Relaxed structures: ScCu5

In ScCu5, every Sc atom was replaced by Mg or Zr. Each began in the structure of ScCu5, and the atoms and the lattice relaxed within its symmetry.

ScCu5 (P6/mmm), relaxed in WC (GPAW):
{"group": "P6/mmm", "cell": {"a": 4.83, "c": 4.056}, "sites": [["Cu", "2c", "1/3", "2/3", 0], ["Cu", "3g", 0, 0.5, 0.5], ["Sc", "1a", 0, 0, 0]]}

ScCu5 (P6/mmm), relaxed in mBEEF (VASP):
{"group": "P6/mmm", "cell": {"a": 4.854, "c": 4.008}, "sites": [["Cu", "2c", "1/3", "2/3", 0], ["Cu", "3g", 0, 0.5, 0.5], ["Sc", "1a", 0, 0, 0]]}

ScCu5 (P6/mmm), relaxed in HISS+SOC (our DFT code):
{"group": "P6/mmm", "cell": {"a": 4.901, "c": 4.101}, "sites": [["Cu", "2c", "1/3", "2/3", 0], ["Cu", "3g", 0, 0.5, 0.5], ["Sc", "1a", 0, 0, 0]]}

ScCu5 (P6/mmm), relaxed in LDA (CP2K):
{"group": "P6/mmm", "cell": {"a": 4.764, "c": 4.021}, "sites": [["Cu", "2c", "1/3", "2/3", 0], ["Cu", "3g", 0, 0.5, 0.5], ["Sc", "1a", 0, 0, 0]]}

MgCu5 (P6/mmm), relaxed in WC (GPAW):
{"group": "P6/mmm", "cell": {"a": 4.826, "c": 4.054}, "sites": [["Cu", "2c", "1/3", "2/3", 0], ["Cu", "3g", 0, 0.5, 0.5], ["Mg", "1a", 0, 0, 0]]}

MgCu5 (P6/mmm), relaxed in mBEEF (VASP):
{"group": "P6/mmm", "cell": {"a": 4.79, "c": 4.051}, "sites": [["Cu", "2c", "1/3", "2/3", 0], ["Cu", "3g", 0, 0.5, 0.5], ["Mg", "1a", 0, 0, 0]]}

MgCu5 (P6/mmm), relaxed in HISS+SOC (our DFT code):
{"group": "P6/mmm", "cell": {"a": 4.896, "c": 4.104}, "sites": [["Cu", "2c", "1/3", "2/3", 0], ["Cu", "3g", 0, 0.5, 0.5], ["Mg", "1a", 0, 0, 0]]}

MgCu5 (P6/mmm), relaxed in LDA (CP2K):
{"group": "P6/mmm", "cell": {"a": 4.775, "c": 4.011}, "sites": [["Cu", "2c", "1/3", "2/3", 0], ["Cu", "3g", 0, 0.5, 0.5], ["Mg", "1a", 0, 0, 0]]}

ZrCu5 (P6/mmm), relaxed in HSE06 (our DFT code):
{"group": "P6/mmm", "cell": {"a": 4.868, "c": 4.109}, "sites": [["Cu", "2c", "1/3", "2/3", 0], ["Cu", "3g", 0, 0.5, 0.5], ["Zr", "1a", 0, 0, 0]]}

ZrCu5 (P6/mmm), relaxed in HISS+SOC (our DFT code):
{"group": "P6/mmm", "cell": {"a": 4.862, "c": 4.105}, "sites": [["Cu", "2c", "1/3", "2/3", 0], ["Cu", "3g", 0, 0.5, 0.5], ["Zr", "1a", 0, 0, 0]]}
